Relaxed structures: Mg2ZnAs2

In Mg2ZnAs2, every As atom was replaced by P or Bi. Each began in the structure of Mg2ZnAs2, and the atoms and the lattice relaxed within its symmetry.

Mg2ZnAs2 (P3m1), relaxed in r2SCAN (our DFT code):
{"group": "P3m1", "cell": {"a": 4.14, "c": 6.743}, "sites": [["As", "1a", 0, 0, 0.1389], ["As", "1b", "1/3", "2/3", 0.609], ["Mg", "1b", "1/3", "2/3", 0.0004], ["Mg", "1c", "2/3", "1/3", 0.3628], ["Zn", "1a", 0, 0, 0.7366]]}

Mg2ZnAs2 (P3m1), relaxed in SCAN (GPAW):
{"group": "P3m1", "cell": {"a": 4.13, "c": 6.732}, "sites": [["As", "1a", 0, 0, 0.1391], ["As", "1b", "1/3", "2/3", 0.6091], ["Mg", "1b", "1/3", "2/3", 0.9995], ["Mg", "1c", "2/3", "1/3", 0.3628], ["Zn", "1a", 0, 0, 0.7372]]}

Mg2ZnP2 (P3m1), relaxed in r2SCAN (our DFT code):
{"group": "P3m1", "cell": {"a": 4.014, "c": 6.555}, "sites": [["Mg", "1b", "1/3", "2/3", 0.0035], ["Mg", "1c", "2/3", "1/3", 0.363], ["P", "1a", 0, 0, 0.1372], ["P", "1b", "1/3", "2/3", 0.6135], ["Zn", "1a", 0, 0, 0.7307]]}

Mg2ZnP2 (P3m1), relaxed in PBEsol (our DFT code):
{"group": "P3m1", "cell": {"a": 4.001, "c": 6.503}, "sites": [["Mg", "1b", "1/3", "2/3", 0.0029], ["Mg", "1c", "2/3", "1/3", 0.3639], ["P", "1a", 0, 0, 0.1389], ["P", "1b", "1/3", "2/3", 0.6104], ["Zn", "1a", 0, 0, 0.7317]]}

Mg2ZnP2 (P3m1), relaxed in SCAN (GPAW):
{"group": "P3m1", "cell": {"a": 4.003, "c": 6.542}, "sites": [["Mg", "1b", "1/3", "2/3", 0.0029], ["Mg", "1c", "2/3", "1/3", 0.3631], ["P", "1a", 0, 0, 0.1371], ["P", "1b", "1/3", "2/3", 0.6134], ["Zn", "1a", 0, 0, 0.7312]]}

Mg2ZnBi2 (P3m1), relaxed in PBEsol (our DFT code):
{"group": "P3m1", "cell": {"a": 4.515, "c": 7.402}, "sites": [["Bi", "1a", 0, 0, 0.1502], ["Bi", "1b", "1/3", "2/3", 0.5964], ["Mg", "1b", "1/3", "2/3", 0.9852], ["Mg", "1c", "2/3", "1/3", 0.3614], ["Zn", "1a", 0, 0, 0.7546]]}

Mg2ZnP2 (P3m1), held on the lattice of Mg2ZnAs2, relaxed in r2SCAN (our DFT code):
{"group": "P3m1", "cell": {"a": 4.14, "c": 6.741}, "sites": [["Mg", "1b", "1/3", "2/3", 0.0051], ["Mg", "1c", "2/3", "1/3", 0.3598], ["P", "1a", 0, 0, 0.135], ["P", "1b", "1/3", "2/3", 0.6202], ["Zn", "1a", 0, 0, 0.7278]]}

Mg2ZnP2 (P3m1), held on the lattice of Mg2ZnAs2, relaxed in PBEsol (our DFT code):
{"group": "P3m1", "cell": {"a": 4.131, "c": 6.693}, "sites": [["Mg", "1b", "1/3", "2/3", 0.0045], ["Mg", "1c", "2/3", "1/3", 0.3617], ["P", "1a", 0, 0, 0.1353], ["P", "1b", "1/3", "2/3", 0.6168], ["Zn", "1a", 0, 0, 0.7295]]}
